Relaxed structures: Ga3Al2P3As2

In Ga3Al2P3As2, every Ga atom was replaced by B or In. Each began in the structure of Ga3Al2P3As2, and the atoms and the lattice relaxed within its symmetry.

In3Al2P3As2 (Imm2), relaxed in PBEsol (Quantum ESPRESSO):
{"group": "Imm2", "cell": {"a": 4.084, "b": 4.105, "c": 28.929}, "sites": [["Al", "2a", 0, 0, 0.2028], ["Al", "2a", 0, 0, 0.4012], ["As", "2b", 0, 0.5, 0.1558], ["As", "2b", 0, 0.5, 0.3543], ["In", "2a", 0, 0, 0.6], ["In", "2a", 0, 0, 0.7985], ["In", "2a", 0, 0, 0.997], ["P", "2b", 0, 0.5, 0.5487], ["P", "2b", 0, 0.5, 0.7466], ["P", "2b", 0, 0.5, 0.945]]}

In3Al2P3As2 (Imm2), held on the lattice of Ga3Al2P3As2, relaxed in PBEsol (Quantum ESPRESSO):
{"group": "Imm2", "cell": {"a": 3.917, "b": 3.918, "c": 27.641}, "sites": [["Al", "2b", 0, 0.5, 0.5987], ["Al", "2b", 0, 0.5, 0.7969], ["As", "2a", 0, 0, 0.1455], ["As", "2a", 0, 0, 0.3437], ["In", "2b", 0, 0.5, 0.0032], ["In", "2b", 0, 0.5, 0.2015], ["In", "2b", 0, 0.5, 0.3997], ["P", "2a", 0, 0, 0.5556], ["P", "2a", 0, 0, 0.7538], ["P", "2a", 0, 0, 0.9514]]}
